Relaxed structures: Rh4InSe8

The amount of I in Rh4InSe8 was varied, by putting it in place of one Se atom (3-fold site) in cells of 52 and 13 atoms. In each cell the atoms and the lattice relaxed.

Rh4InSe8 (F-43m), relaxed in PBEsol:
{"group": "F-43m", "cell": {"a": 10.536}, "sites": [["In", "4a", 0, 0, 0], ["Rh", "16e", 0.121, 0.121, 0.621], ["Se", "16e", 0.1105, 0.1105, 0.3895], ["Se", "16e", 0.1426, 0.1426, 0.8574]]}

Rh4InSe8 (F-43m), relaxed in r2SCAN+SOC:
{"group": "F-43m", "cell": {"a": 10.602}, "sites": [["In", "4a", 0, 0, 0], ["Rh", "16e", 0.1207, 0.1207, 0.3793], ["Se", "16e", 0.111, 0.111, 0.611], ["Se", "16e", 0.1413, 0.1413, 0.1413]]}

I substituting for Se (3-fold site) in Rh4InSe8 (F-43m), 3.12% I, relaxed in r2SCAN:
52
Lattice="-0.0165 0.0184 10.6208 10.6208 0.0184 -0.0165 0.0184 10.6233 0.0184" pbc="T T T"
Se 4.129 1.187 1.18
Se 1.171 4.15 1.171
Se 9.455 6.511 1.178
Se 6.491 9.473 1.17
Rh 6.587 1.297 1.268
Rh 9.345 4.053 1.267
Rh 1.287 6.609 1.287
Rh 4.031 9.357 1.287
Se 9.117 1.523 1.473
Se 6.803 3.838 1.509
Se 3.813 6.83 1.513
Se 1.506 9.135 1.506
Se 6.818 1.499 3.781
Se 9.144 3.823 3.781
Se 1.513 6.83 3.813
Se 3.814 9.131 3.814
Rh 9.349 1.293 3.996
Rh 6.618 4.025 3.975
Rh 4.043 6.601 4.043
Rh 1.287 9.357 4.031
Se 1.18 1.187 4.129
Se 4.146 4.148 4.146
Se 6.496 6.496 4.145
Se 9.454 9.464 4.129
In 5.274 0.023 5.274
In 10.62 5.367 5.275
Se 9.435 1.205 6.455
Se 4.145 6.496 6.496
Se 1.17 9.473 6.491
Rh 1.268 1.297 6.587
Rh 3.975 4.025 6.618
Rh 6.616 6.667 6.616
Rh 9.344 9.374 6.586
I 6.651 3.991 6.651
Se 3.781 1.499 6.818
Se 1.509 3.838 6.803
Se 9.143 6.861 6.817
Se 6.802 9.133 6.802
Se 1.473 1.523 9.117
Se 3.781 3.823 9.144
Se 6.817 6.861 9.143
Se 9.117 9.166 9.117
Rh 3.996 1.293 9.349
Rh 1.267 4.053 9.345
Rh 9.347 6.643 9.347
Rh 6.586 9.374 9.344
Se 6.455 1.205 9.435
Se 9.434 4.185 9.434
Se 1.178 6.511 9.455
Se 4.129 9.464 9.454
In 10.592 0.045 10.592
In 5.275 5.367 10.62

I substituting for Se (3-fold site) in Rh4InSe8 (F-43m), 3.12% I, relaxed in PBEsol:
52
Lattice="-0.019 0.0198 10.5531 10.5531 0.0198 -0.019 0.0198 10.5535 0.0198" pbc="T T T"
Se 4.107 1.175 1.167
Se 1.156 4.128 1.156
Se 9.399 6.466 1.167
Se 6.445 9.418 1.156
Rh 6.548 1.297 1.261
Rh 9.277 4.025 1.261
Rh 1.284 6.571 1.284
Rh 4.003 9.291 1.283
Se 9.044 1.53 1.475
Se 6.775 3.799 1.51
Se 3.775 6.799 1.518
Se 1.511 9.062 1.511
Se 6.789 1.503 3.742
Se 9.071 3.785 3.742
Se 1.518 6.799 3.775
Se 3.775 9.056 3.775
Rh 9.283 1.291 3.964
Rh 6.581 3.993 3.955
Rh 4.013 6.561 4.013
Rh 1.283 9.291 4.003
Se 1.167 1.175 4.107
Se 4.126 4.124 4.126
Se 6.45 6.448 4.126
Se 9.399 9.407 4.107
In 5.24 0.023 5.24
In 10.551 5.333 5.24
Se 9.374 1.199 6.407
Se 1.156 9.418 6.445
Rh 1.261 1.297 6.548
Se 4.126 6.448 6.45
Rh 9.276 9.313 6.548
Rh 3.955 3.993 6.581
I 6.6 3.974 6.6
Rh 6.58 6.618 6.58
Se 3.742 1.503 6.789
Se 1.51 3.799 6.775
Se 9.07 6.832 6.789
Se 6.775 9.063 6.775
Se 1.475 1.53 9.044
Se 9.044 9.098 9.044
Se 3.742 3.785 9.071
Se 6.789 6.832 9.07
Rh 3.964 1.291 9.283
Rh 1.261 4.025 9.277
Rh 9.282 6.609 9.282
Rh 6.548 9.313 9.276
Se 6.407 1.199 9.374
Se 9.374 4.166 9.374
Se 1.167 6.466 9.399
Se 4.107 9.407 9.399
In 10.522 0.05 10.522
In 5.24 5.333 10.551

I substituting for Se (3-fold site) in Rh4InSe8 (F-43m), 12.5% I, relaxed in r2SCAN:
{"group": "R3m", "cell": {"a": 7.578, "c": 18.346}, "sites": [["I", "3a", 0, 0, 0.3775], ["In", "3a", 0, 0, 0.0057], ["Rh", "3a", 0, 0, 0.6202], ["Rh", "9b", 0.0029, 0.5015, 0.1276], ["Se", "3a", 0, 0, 0.86], ["Se", "9b", 0.0462, 0.5231, 0.3807], ["Se", "9b", 0.187, 0.3741, 0.2038]]}

I substituting for Se (3-fold site) in Rh4InSe8 (F-43m), 12.5% I, relaxed in PBEsol:
{"group": "R3m", "cell": {"a": 7.531, "c": 18.208}, "sites": [["I", "3a", 0, 0, 0.6213], ["In", "3a", 0, 0, 0.9945], ["Rh", "3a", 0, 0, 0.3794], ["Rh", "9b", 0.168, 0.336, 0.206], ["Se", "3a", 0, 0, 0.1414], ["Se", "9b", 0.0414, 0.5207, 0.1296], ["Se", "9b", 0.1917, 0.3834, 0.9523]]}
